Crystal record: GaY2BN4 (Cm)

GaY2BN4 was modelled from GaAl2BN4 (Cm; itself made from GaN by substitution) by replacing Al by Y.

We optimised the atoms and lattice with plane-wave PBE in Quantum ESPRESSO, keeping the symmetry. We then ran the hybrid HSE06@PBE (GPAW) and r2SCAN (VASP) on the result. For comparison we relaxed it with the machine-learned potential PET-OMat-S.

Computing times, on virtual CPUs of a shared server
Method | k-points | One run
PBE (Quantum ESPRESSO) | 8×5×8 | 4.7 min on 8 CPUs
r2SCAN (VASP) | 8×5×8 | not given
HSE06@PBE (GPAW) | 5×3×5 | not given
PET-OMat-S | n/a | under 1 s on 1 CPU
One run is the wall time to compute the 8-atom cell from scratch, at fixed geometry with those k-points, plus any analysis of its bands, orbitals and charges, which differs between methods.

An atom moved by 1.0 Å as the cell relaxed, so its bonds may not be those that it was built with. A machine-learned potential finds that this structure, once disturbed, distorts and gains at least 125 meV per atom.

Property | Method and value
Band gap (eV) | PBE gives 0.61, HSE06@PBE gives 1.54, r2SCAN gives 0.81
Formation energy (eV/atom) | PBE gives −0.847, PET-OMat-S gives −0.907
Volume per atom (Å³) | PBE gives 16.41, PET-OMat-S gives 16.30

In PBE the gap is direct; the valence edge is mainly N p.

At 0 K, PET-OMat-S finds it unstable against strain.

data_GaY2BN4
_symmetry_space_group_name_H-M 'Cm'
_symmetry_Int_Tables_number 8
_cell_length_a 12.347
_cell_length_b 3.665
_cell_length_c 6.859
_cell_angle_alpha 90
_cell_angle_beta 122.24
_cell_angle_gamma 90
loop_
_atom_site_label
_atom_site_fract_x
_atom_site_fract_y
_atom_site_fract_z
B1 0.9589 0 0.4711
N1 0.5357 0 0.9729
N2 0.3003 0 0.9786
N3 0.0384 0 0.3908
N4 0.8552 0 0.489
Y1 0.7309 0 0.0687
Y2 0.3418 0 0.6893
Ga1 0.4888 0 0.1896

Ga has 4 N at 1.86 to 2.18 Å.